Crystal record: Cu4Sc4Se7S (Imm2)

This crystal was modelled from CuInS2 (P-4m2) by replacing 87.5% of the S by Se in an ordered pattern, then replacing In by Sc.

VASP relaxed the cell in r2SCAN, with PBE PAW potentials (S, Sc_sv, Cu, Se), a 500 eV cutoff, Gaussian smearing of 0.02 eV. That geometry also served for the hybrid HSE06 (VASP).

Computing times, on virtual CPUs of a shared Intel Xeon server
Method | k-points | One run
r2SCAN (VASP) | 4×4×4 | 5.6 min on 16 CPUs
Hartree-Fock (VASP) | 2×2×2 | 8.6 min on 16 CPUs
HSE06 (VASP) | 2×2×2 | 6.9 min on 16 CPUs
One run is the wall time to compute the 16-atom cell from scratch, at fixed geometry with those k-points, plus any analysis of its bands, orbitals and charges, which differs between methods.

The formation energy's elemental references include the S8 molecule.

Property | Method and value
Band gap (eV) | r2SCAN gives 1.37, HSE06 gives 2.23
Formation energy (eV/atom) | r2SCAN gives −1.171
Volume per atom (Å³) | r2SCAN gives 23.81
Harmonic-mean hole mass (m_e) | r2SCAN gives 1.21

In r2SCAN the gap is indirect; the valence edge is mainly Cu d and Se p; the conduction edge is mainly Sc d. Hartree-Fock typically makes a semiconductor's gap 5.9 eV too wide. Hartree-Fock in the program VASP disagrees on the band gap, giving 8.72 eV.

At 0 K, the machine-learned potential PET-MAD-S 1.6 finds no imaginary vibration at the zone centre.

The crystal is orthorhombic (Imm2). Its primitive cell in POSCAR format:
Cu4Sc4Se7S
1.0
4.1202 -4.1316 5.5951
4.1202 4.1316 -5.5951
-4.1202 4.1316 5.5951
Se S Cu Sc
7 1 4 4
Direct
0.3655 0.25 0.1155
0.3635 0.75 0.6135
0.8618 0.25 0.6118
0.3822 0.7419 0.1304
0.3822 0.2518 0.6403
0.8885 0.7581 0.6403
0.8885 0.2482 0.1304
0.8665 0.75 0.1165
0.9992 0.9881 0.0111
0.9952 0.5006 0.4946
0.494 0.9994 0.4946
0.523 0.5119 0.0111
0.5011 0.9992 0.0004
0.5011 0.5008 0.5019
0.9938 0.9944 0.4882
0.9938 0.5056 0.9995